HfTiTa2N4 (Pmm2)

HfTiTa2N4 was derived from HfZrN2 (P-6m2; itself made from ZrN by substitution) by replacing Zr by Ta, then making a 1 + 1 superlattice of Hf and Ti (10-10) planes.

The geometry is from PBE (VASP, 520 eV cutoff) under symmetry constraints. Values from the machine-learned potential PET-MAD-S 1.6 follow a separate relaxation.

Computing times, on virtual CPUs of a shared server
Method | k-points | One run
PBE (VASP) | 13×8×7 | not given
r2SCAN (Quantum ESPRESSO) | 13×8×7 | 5.4 min on 16 CPUs
PET-MAD-S 1.6 | n/a | under 1 s on 1 CPU
One run is the wall time to compute the 8-atom cell from scratch, at fixed geometry with those k-points, plus any analysis of its bands, orbitals and charges, which differs between methods.

The density of states is a broadened average over interpolated bands, and can be 20% or more from the value at the Fermi level itself.

The crystal is orthorhombic (Pmm2). Its primitive cell in JSON:
{"lattice_angstrom": [[-3.0106, 0.0, 0.0], [0.0, 0.0, -5.2019], [0.0, -5.4754, 0.0]], "species": ["N", "N", "N", "N", "Ta", "Ta", "Ti", "Hf"], "fractional": [[0.0, 0.6702, 0.7524], [0.5, 0.1636, 0.7541], [0.0, 0.6702, 0.2476], [0.5, 0.1636, 0.2459], [0.0, 0.9983, 0.0], [0.5, 0.5027, 0.0], [0.5, 0.8304, 0.5], [0.0, 0.3344, 0.5]]}

At 0 K, PET-MAD-S 1.6 finds no imaginary vibration in a supercell of 64 atoms.

Property | Method and value
Formation energy (eV/atom) | PBE gives −1.382, PET-MAD-S 1.6 gives −1.629
Volume per atom (Å³) | PBE gives 10.72, PET-MAD-S 1.6 gives 10.53
Bulk modulus (GPa) | PET-MAD-S 1.6 gives 257
Density of states within 0.4 eV of E_F (states/eV per atom) | PBE gives 0.41

It has no band gap in PBE, and the states at the Fermi level are mainly Ti d and Ta d.